Relaxed structures: Mg3CdZn4O8

In Mg3CdZn4O8, every Zn atom was replaced by Ni, Cu or Ge. Each began in the structure of Mg3CdZn4O8, and the atoms and the lattice relaxed within its symmetry.

Mg3CdNi4O8 (Pm), held on the lattice of Mg3CdZn4O8, spin-polarized, relaxed in PBE:
{"group": "Pm", "cell": {"a": 7.848, "b": 3.327, "c": 7.855, "beta": 95.04}, "sites": [["Cd", "1a", 0.0761, 0, 0.4135], ["Mg", "1a", 0.5864, 0, 0.9218], ["Mg", "1b", 0.3428, 0.5, 0.1672], ["Mg", "1b", 0.8314, 0.5, 0.6715], ["Ni", "1a", 0.1681, 0, 0.8412], ["Ni", "1a", 0.659, 0, 0.3327], ["Ni", "1b", 0.4263, 0.5, 0.5921], ["Ni", "1b", 0.9134, 0.5, 0.0647], ["O", "1a", 0.3885, 0, 0.7288], ["O", "1a", 0.474, 0, 0.1376], ["O", "1a", 0.8658, 0, 0.1962], ["O", "1a", 0.9675, 0, 0.6621], ["O", "1b", 0.1431, 0.5, 0.9781], ["O", "1b", 0.255, 0.5, 0.3938], ["O", "1b", 0.6444, 0.5, 0.4708], ["O", "1b", 0.7143, 0.5, 0.884]]}
